Monoclinic Ta3WAs4 from first principles

Ta3WAs4 was modelled from TaAs (I41md) by replacing 25% of the Ta by Nb in an ordered pattern, then replacing Nb by W.

How was it computed?
Structure relaxed by r2SCAN in our DFT code. Relaxed separately: the hybrid HSE06 (our DFT code), the machine-learned potential PET-OMAD-S and BEEF-vdW (VASP).

Computing times, on virtual CPUs of a shared AMD EPYC server
Method | k-points | One run
r2SCAN (our DFT code) | 8×7×8 | 2.6 min on 1 CPU
BEEF-vdW (VASP) | 8×7×8 | not given
r2SCAN+SOC (our DFT code) | 8×7×8 | 2.1 min on 4 CPUs
HSE06 (our DFT code) | 8×7×8 | 1.9 min on 8 CPUs
PET-OMAD-S | n/a | under 1 s on 1 CPU
One run is the wall time to compute the 8-atom cell from scratch, at fixed geometry with those k-points, plus any analysis of its bands, orbitals and charges, which differs between methods.

HSE06 tends to make a metal's bands too wide and its moments too large, so a GGA is often nearer to measurement. BEEF-vdW is a GGA with nonlocal correlation for dispersion forces, fitted with surface chemistry in mind. The density of states is a broadened average over interpolated bands, and can be 20% or more from the value at the Fermi level itself.

Where are the atoms?
The crystal is monoclinic (C2). Its primitive cell in extended XYZ format, in Å:
8
Lattice="3.4182 3.4362 0 3.4177 -3.4357 0 1.7091 1.7181 -5.7961" pbc="T T T"
As 1.709 1.718 -0.942
As 5.127 1.718 -0.947
As 3.412 1.724 -3.86
As 6.842 1.713 -3.86
W 1.709 1.718 -5.793
Ta 3.418 0 -0.014
Ta 1.717 0.007 -2.904
Ta 5.119 -0.006 -2.904

What does the calculation predict?
Property | Method and value
Formation energy (eV/atom) | r2SCAN gives −0.444, HSE06 gives −0.515, PET-OMAD-S gives −0.427, BEEF-vdW gives −0.297
Volume per atom (Å³) | r2SCAN gives 17.02, HSE06 gives 16.83, PET-OMAD-S gives 16.74, BEEF-vdW gives 17.35
Bulk modulus (GPa) | PET-OMAD-S gives 188
Density of states at E_F (states/eV per atom) | r2SCAN gives 0.41, HSE06 gives 0.35, BEEF-vdW gives 0.44
Highest phonon at Γ (cm⁻¹) | r2SCAN gives 277, PET-OMAD-S gives 284

It has no band gap in r2SCAN, and the states at the Fermi level are mainly Ta d and W d. It has none in HSE06 either.

What is known of its stability?
At 0 K, r2SCAN finds no imaginary vibration at the zone centre.